Relaxed structures: TaMoCN

In TaMoCN, every Mo atom was replaced by Nb, Ru or W. Each began in the structure of TaMoCN, and the atoms and the lattice relaxed within its symmetry.

TaMoCN (P3m1), relaxed in LDA (VASP):
{"group": "P3m1", "cell": {"a": 2.89, "c": 17.175}, "sites": [["C", "1a", 0, 0, 0.0777], ["C", "1c", "2/3", "1/3", 0.5891], ["C", "1c", "2/3", "1/3", 0.9135], ["Mo", "1b", "1/3", "2/3", 0.6693], ["Mo", "1b", "1/3", "2/3", 0.8334], ["Mo", "1b", "1/3", "2/3", 0.9971], ["N", "1a", 0, 0, 0.418], ["N", "1a", 0, 0, 0.7518], ["N", "1c", "2/3", "1/3", 0.2493], ["Ta", "1b", "1/3", "2/3", 0.1638], ["Ta", "1b", "1/3", "2/3", 0.3335], ["Ta", "1b", "1/3", "2/3", 0.5035]]}

TaNbCN (P3m1), relaxed in r2SCAN (VASP):
{"group": "P3m1", "cell": {"a": 3.019, "c": 17.192}, "sites": [["C", "1a", 0, 0, 0.085], ["C", "1c", "2/3", "1/3", 0.5826], ["C", "1c", "2/3", "1/3", 0.9161], ["N", "1a", 0, 0, 0.4157], ["N", "1a", 0, 0, 0.75], ["N", "1c", "2/3", "1/3", 0.2505], ["Nb", "1b", "1/3", "2/3", 0.6669], ["Nb", "1b", "1/3", "2/3", 0.8342], ["Nb", "1b", "1/3", "2/3", 0.9994], ["Ta", "1b", "1/3", "2/3", 0.1647], ["Ta", "1b", "1/3", "2/3", 0.3331], ["Ta", "1b", "1/3", "2/3", 0.5017]]}

TaNbCN (P3m1), relaxed in PBEsol (GPAW):
{"group": "P3m1", "cell": {"a": 2.99, "c": 17.155}, "sites": [["C", "1a", 0, 0, 0.0841], ["C", "1c", "2/3", "1/3", 0.5834], ["C", "1c", "2/3", "1/3", 0.9158], ["N", "1a", 0, 0, 0.416], ["N", "1a", 0, 0, 0.7499], ["N", "1c", "2/3", "1/3", 0.2507], ["Nb", "1b", "1/3", "2/3", 0.6673], ["Nb", "1b", "1/3", "2/3", 0.8337], ["Nb", "1b", "1/3", "2/3", 0.9993], ["Ta", "1b", "1/3", "2/3", 0.1651], ["Ta", "1b", "1/3", "2/3", 0.3332], ["Ta", "1b", "1/3", "2/3", 0.5015]]}

TaRuCN (P3m1), unstable to distortion according to a learned potential, relaxed in r2SCAN (VASP):
{"group": "P3m1", "cell": {"a": 2.944, "c": 16.935}, "sites": [["C", "1a", 0, 0, 0.0704], ["C", "1c", "2/3", "1/3", 0.587], ["C", "1c", "2/3", "1/3", 0.9046], ["N", "1a", 0, 0, 0.4211], ["N", "1a", 0, 0, 0.7414], ["N", "1c", "2/3", "1/3", 0.2485], ["Ru", "1b", "1/3", "2/3", 0.6753], ["Ru", "1b", "1/3", "2/3", 0.8428], ["Ru", "1b", "1/3", "2/3", 0.9988], ["Ta", "1b", "1/3", "2/3", 0.1627], ["Ta", "1b", "1/3", "2/3", 0.3362], ["Ta", "1b", "1/3", "2/3", 0.5111]]}

TaRuCN (P3m1), unstable to distortion according to a learned potential, relaxed in PBEsol (GPAW):
{"group": "P3m1", "cell": {"a": 2.914, "c": 16.864}, "sites": [["C", "1a", 0, 0, 0.0703], ["C", "1c", "2/3", "1/3", 0.5897], ["C", "1c", "2/3", "1/3", 0.9059], ["N", "1a", 0, 0, 0.4211], ["N", "1a", 0, 0, 0.7426], ["N", "1c", "2/3", "1/3", 0.2481], ["Ru", "1b", "1/3", "2/3", 0.6749], ["Ru", "1b", "1/3", "2/3", 0.8418], ["Ru", "1b", "1/3", "2/3", 0.9975], ["Ta", "1b", "1/3", "2/3", 0.1624], ["Ta", "1b", "1/3", "2/3", 0.3357], ["Ta", "1b", "1/3", "2/3", 0.5101]]}

TaWCN (P3m1), relaxed in r2SCAN (VASP):
{"group": "P3m1", "cell": {"a": 2.92, "c": 17.421}, "sites": [["C", "1a", 0, 0, 0.0783], ["C", "1c", "2/3", "1/3", 0.5885], ["C", "1c", "2/3", "1/3", 0.914], ["N", "1a", 0, 0, 0.4176], ["N", "1a", 0, 0, 0.7518], ["N", "1c", "2/3", "1/3", 0.2494], ["Ta", "1b", "1/3", "2/3", 0.164], ["Ta", "1b", "1/3", "2/3", 0.3333], ["Ta", "1b", "1/3", "2/3", 0.5028], ["W", "1b", "1/3", "2/3", 0.6676], ["W", "1b", "1/3", "2/3", 0.8347], ["W", "1b", "1/3", "2/3", 0.998]]}

TaWCN (P3m1), relaxed in PBEsol (GPAW):
{"group": "P3m1", "cell": {"a": 2.901, "c": 17.343}, "sites": [["C", "1a", 0, 0, 0.0783], ["C", "1c", "2/3", "1/3", 0.5886], ["C", "1c", "2/3", "1/3", 0.9139], ["N", "1a", 0, 0, 0.4176], ["N", "1a", 0, 0, 0.7517], ["N", "1c", "2/3", "1/3", 0.2496], ["Ta", "1b", "1/3", "2/3", 0.1644], ["Ta", "1b", "1/3", "2/3", 0.3334], ["Ta", "1b", "1/3", "2/3", 0.5026], ["W", "1b", "1/3", "2/3", 0.668], ["W", "1b", "1/3", "2/3", 0.8342], ["W", "1b", "1/3", "2/3", 0.9979]]}

TaWCN (P3m1), relaxed in LDA (VASP):
{"group": "P3m1", "cell": {"a": 2.891, "c": 17.276}, "sites": [["C", "1a", 0, 0, 0.0786], ["C", "1c", "2/3", "1/3", 0.5882], ["C", "1c", "2/3", "1/3", 0.914], ["N", "1a", 0, 0, 0.4174], ["N", "1a", 0, 0, 0.7516], ["N", "1c", "2/3", "1/3", 0.2497], ["Ta", "1b", "1/3", "2/3", 0.1646], ["Ta", "1b", "1/3", "2/3", 0.3334], ["Ta", "1b", "1/3", "2/3", 0.5023], ["W", "1b", "1/3", "2/3", 0.6679], ["W", "1b", "1/3", "2/3", 0.8341], ["W", "1b", "1/3", "2/3", 0.9981]]}

TaNbCN (P3m1), held on the lattice of TaMoCN, relaxed in r2SCAN (VASP):
{"group": "P3m1", "cell": {"a": 2.925, "c": 17.318}, "sites": [["C", "1a", 0, 0, 0.0845], ["C", "1c", "2/3", "1/3", 0.583], ["C", "1c", "2/3", "1/3", 0.9159], ["N", "1a", 0, 0, 0.4161], ["N", "1a", 0, 0, 0.7499], ["N", "1c", "2/3", "1/3", 0.2506], ["Nb", "1b", "1/3", "2/3", 0.6669], ["Nb", "1b", "1/3", "2/3", 0.8338], ["Nb", "1b", "1/3", "2/3", 0.9995], ["Ta", "1b", "1/3", "2/3", 0.1651], ["Ta", "1b", "1/3", "2/3", 0.3332], ["Ta", "1b", "1/3", "2/3", 0.5015]]}

TaNbCN (P3m1), held on the lattice of TaMoCN, relaxed in PBEsol (GPAW):
{"group": "P3m1", "cell": {"a": 2.901, "c": 17.239}, "sites": [["C", "1a", 0, 0, 0.0837], ["C", "1c", "2/3", "1/3", 0.5835], ["C", "1c", "2/3", "1/3", 0.9158], ["N", "1a", 0, 0, 0.4162], ["N", "1a", 0, 0, 0.7499], ["N", "1c", "2/3", "1/3", 0.2508], ["Nb", "1b", "1/3", "2/3", 0.6671], ["Nb", "1b", "1/3", "2/3", 0.8331], ["Nb", "1b", "1/3", "2/3", 0.9995], ["Ta", "1b", "1/3", "2/3", 0.1656], ["Ta", "1b", "1/3", "2/3", 0.3334], ["Ta", "1b", "1/3", "2/3", 0.5013]]}
